Crystal record: BaInGeH (P3m1)

The starting structure is a calculated one, made by putting other elements into a structure from the Materials Project or the Crystallography Open Database and relaxing it with the learned potential PET-OMat.

VASP relaxed the cell in HSE06, with PBE PAW potentials (H, Ge_d, In_d, Ba_sv_GW), a 520 eV cutoff, Gaussian smearing of 0.02 eV, 25% exact exchange screened at 0.2 1/Å, and energies, forces and stresses corrected to twice the k-points along each axis by r2SCAN's change. A copy was also relaxed with r2SCAN (VASP).

Computing times, on virtual CPUs of a shared Intel Xeon server
Method | k-points | One run
HSE06 (VASP) | 5×5×4 | not given
r2SCAN (VASP) | 7×7×5 | not given
SCAN (GPAW) | 7×7×5 | 70 s on 2 CPUs
mTASK (VASP) | 7×7×5 | not given
DD-RSH-CAM (VASP) | 4×4×3 | not given
RPA@r2SCAN (VASP) | n/a | not given
One run is the wall time to compute the 4-atom cell from scratch, at fixed geometry with those k-points, plus any analysis of its bands, orbitals and charges, which differs between methods. One run of DD-RSH-CAM (VASP) leaves out the run for its permittivity. Semilocal runs correct the energies, forces and stresses of HSE06 (VASP) for a coarse k-mesh, and a single run's time leaves them out. The RPA's time for a cell covers about twenty starts of its program, on the primitive cell and several k-meshes, which count as one run.

A mobility here is the drift mobility that phonons alone allow, with no impurities, defects or alloy disorder; a Hall mobility can be 0.6 to 2 times that. It is from the Boltzmann equation at its own method's geometry, with bands fitted to a separate HSE06 run and spin–orbit coupling added. The phonons and couplings are PBEsol's, as the program for them takes no meta-GGA. The phonons are adjusted to match the speeds of sound and zone-centre vibrations of that method, and PBEsol's permittivity is lowered by a rule tuned to measured ones. In tests with r2SCAN the mobility was 0.7 to 1.2 times the highest measured one for the purest crystals (Si, Ge, GaAs and InP). Across 33 crystals this ratio was typically 1.3, as it was with PBEsol, and between 0.8 and 5 in four cases out of five. A change of under about 10% can be numerical.

The crystal is trigonal (P3m1). Its primitive cell in extended XYZ format, in Å:
4
Lattice="4.5453 0 0 -2.2726 3.9363 0 0 0 5.3437" pbc="T T T"
H 0 2.624 0.557
Ge 2.273 1.312 3.13
In 0 2.624 2.501
Ba 0 0 0.021

Property | HSE06 | r2SCAN
Band gap (eV) | 0.82 | 0.57
Formation energy (eV/atom) | −0.511 | −0.573
Volume per atom (Å³) | 23.90 | 23.91
Electron mobility at 300 K (mean over directions), in cm²/(V s) | n/a | 1826

PBEsol+SOC in the program GPAW disagrees on the band gap, giving 0.17 eV. All-electron PBEsol in the program Elk disagrees on the band gap, giving 0.27 eV.

The measured lattice constant a is 4.5354 Å (Evans et al., 2009; one of 2 reports), while HSE06 gives 4.545 Å. The measured lattice constant c is 5.2795 Å (Evans et al., 2009; one of 2 reports), while HSE06 gives 5.344 Å. The measured volume per atom is 23.51 Å³ (Evans et al., 2009; one of 2 reports), while HSE06 gives 23.90 Å³.

At 0 K, PBEsol in the program Quantum ESPRESSO finds no imaginary vibration at the zone centre. The RPA's numerical error is about 5 meV per atom in a crystal with a clear gap and 15 in one without, or at times three times that, so it doesn't resolve smaller differences. In RPA@r2SCAN (VASP), at the HSE06 geometry, this crystal's formation energy from the elements is −0.509 eV/atom.